Hexagonal Sc3RhGa3Si2 from first principles

The starting structure is a calculated one from the Alexandria database (agm002356581).

Method
The geometry is from r2SCAN (our DFT code, 500 eV cutoff) under symmetry constraints. Single-point runs followed with the hybrid HSE06 (our DFT code). Values from PBEsol (our DFT code) and the machine-learned potential PET-OMat-S follow a separate relaxation.

Computing times, on virtual CPUs of a shared Intel Xeon server
Method | k-points | One run
r2SCAN (our DFT code) | 6×6×8 | 90 s on 1 CPU
r2SCAN (VASP) | 6×6×8 | not given
PBEsol (our DFT code) | 6×6×8 | 63 s on 1 CPU
r2SCAN (our DFT code, second run) | 6×6×8 | 72 s on 1 CPU
HSE06 (our DFT code) | 6×6×8 | 2 min on 6 CPUs
HSE12 (our DFT code) | 6×6×8 | 2.5 min on 6 CPUs
PET-OMat-S | n/a | under 1 s on 1 CPU
PBEsol+DMFT (w2dynamics) | 8×6×6 | not given
One run is the wall time to compute the 9-atom cell from scratch, at fixed geometry with those k-points, plus any analysis of its bands, orbitals and charges, which differs between methods. DMFT's k-points and times are for primitive cells, which can have fewer atoms, and one run covers its bands and all the iterations of its loop.

HSE06 tends to make a metal's bands too wide and its moments too large, so a GGA is often nearer to measurement. The density of states is a broadened average over interpolated bands, and can be 20% or more from the value at the Fermi level itself.

Properties
Property | r2SCAN | HSE06 | PBEsol | PET-OMat-S
Formation energy (eV/atom) | −0.842 | n/a | −0.834 | −0.760
Volume per atom (Å³) | 16.76 | n/a | 16.43 | 17.16
Bulk modulus (GPa) | n/a | n/a | 119 | 103
Density of states at E_F (states/eV per atom) | 0.28 | 0.22 | 0.31 | n/a
Shear modulus (GPa) | n/a | n/a | 77 | 59
Debye temperature from elasticity (K) | n/a | n/a | 480 | 425
Highest phonon at Γ (cm⁻¹) | n/a | n/a | 338 | 309

It has no band gap in r2SCAN, and the states at the Fermi level are mainly Sc d. It has none in HSE06 or HSE12 either. Dynamical mean-field theory (PBEsol+DMFT in w2dynamics; U = 4.5 eV and J = 0.67 eV on Rh d) describes the paramagnet at 600 K. Such results depend on U and J. The paramagnet is a Fermi liquid. It has a mass enhancement of 1.0 and no large unscreened d moment.

Stability
At 0 K, PBEsol finds no imaginary vibration at the zone centre.

Structure
data_Sc3RhGa3Si2
_symmetry_space_group_name_H-M 'P-62m'
_symmetry_Int_Tables_number 189
_cell_length_a 6.569
_cell_length_b 6.569
_cell_length_c 4.035
_cell_angle_alpha 90
_cell_angle_beta 90
_cell_angle_gamma 120
loop_
_atom_site_label
_atom_site_fract_x
_atom_site_fract_y
_atom_site_fract_z
Si1 0.3333 0.6667 0.5
Sc1 0 0.4171 0
Ga1 0 0.7549 0.5
Rh1 0 0 0